Relaxed structures: SiO2

The amount of B in SiO2 was varied, by putting it in place of one Si atom in cells of 24 and 12 atoms. In each cell the atoms and the lattice relaxed.

B substituting for Si in SiO2 (P41212), 12.5% B, spin-polarized, relaxed in LDA (VASP):
{"group": "C2", "cell": {"a": 14.987, "b": 6.898, "c": 6.875, "beta": 117.0}, "sites": [["B", "2b", 0, 0.4423, 0.5], ["O", "4c", 0.0193, 0.317, 0.3539], ["O", "4c", 0.0365, 0.8081, 0.8603], ["O", "4c", 0.0865, 0.5596, 0.6285], ["O", "4c", 0.0919, 0.0796, 0.1642], ["O", "4c", 0.1502, 0.4451, 0.2224], ["O", "4c", 0.158, 0.9105, 0.696], ["O", "4c", 0.2143, 0.2128, 0.5559], ["O", "4c", 0.2213, 0.6675, 0.0205], ["Si", "2a", 0, 0.9453, 0], ["Si", "4c", 0.1187, 0.2638, 0.3265], ["Si", "4c", 0.1235, 0.7349, 0.8019], ["Si", "4c", 0.2497, 0.5573, 0.248]]}

B substituting for Si in SiO2 (P41212), 25% B, spin-polarized, relaxed in LDA (VASP):
12
Lattice="4.7738 -0.0067 -0.0225 -0.0067 4.7738 0.0225 -0.0307 0.0307 6.4535" pbc="T T T"
Si 1.497 1.497 0
O 1.242 3.044 0.374
O 1.072 0.654 1.315
Si 0.876 3.868 1.722
O 4.105 3.62 2.092
O 1.859 3.485 2.948
B 3.267 3.298 3.227
O 3.454 1.89 3.506
O 3.589 4.135 4.362
Si 3.838 0.907 4.732
O 0.623 1.102 5.139
O 3.013 1.273 6.08
